Crystal record: Mg3CdHg2Zn2Te8 (C2)

Mg3CdHg2Zn2Te8 was modelled from Cd2HgZnTe4 (I-4; itself made from CdZnTe2 by substitution) by replacing 75% of the Cd by Mg in an ordered pattern.

How was it computed?
The geometry is from PBE (VASP, 450 eV cutoff) under symmetry constraints. Single-point runs followed with the hybrid HSE06@PBE (GPAW). Values from the machine-learned potential PET-OMat-S+D3(BJ) follow a separate relaxation.

Computing times, on virtual CPUs of a shared server
Method | k-points | One run
PBE (VASP) | 4×4×3 | not given
GLLB-SC (GPAW) | 4×4×3 | 3 min on 6 CPUs
HSE06@PBE (GPAW) | 2×2×2 | 1.9 min on 6 CPUs
PET-OMat-S+D3(BJ) | n/a | 1 s on 1 CPU
One run is the wall time to compute the 16-atom cell from scratch, at fixed geometry with those k-points, plus any analysis of its bands, orbitals and charges, which differs between methods.

Spin-orbit coupling is left out of the properties listed below, though the crystal holds Hg and Te.

Where are the atoms?
The crystal is monoclinic (C2). Its primitive cell in extended XYZ format, in Å:
16
Lattice="-3.2353 3.2351 6.4798 3.2353 -3.2351 6.4798 6.4727 6.4722 0" pbc="T T T"
Zn 0 0 0.004
Zn 3.236 3.236 6.476
Mg 3.249 6.464 3.238
Mg 3.224 0.009 3.238
Mg 0 0 6.479
Cd 3.236 3.236 0.001
Te 4.965 4.899 11.393
Te 1.699 1.65 4.935
Te 4.773 4.822 4.935
Te 1.507 1.573 11.393
Te 4.799 1.717 8.052
Te -1.643 1.709 8.019
Te 8.116 4.763 8.019
Te 1.674 4.755 8.052
Hg 3.251 6.483 9.722
Hg 3.222 -0.011 9.722

What is known of its stability?
At 0 K, PET-OMat-S+D3(BJ) finds no imaginary vibration in a supercell of 64 atoms.

What does the calculation predict?
Method | Band gap (eV) | Formation energy (eV/atom) | Volume per atom (Å³) | Bulk modulus (GPa)
PBE | 0.91 | −0.531 | 33.92 | n/a
HSE06@PBE | 1.66 | n/a | n/a | n/a
PET-OMat-S+D3(BJ) | n/a | −0.455 | 32.40 | 40

In PBE the gap is direct in this ordered cell; the valence edge is mainly Te p; the conduction edge is mainly Te s and Hg s.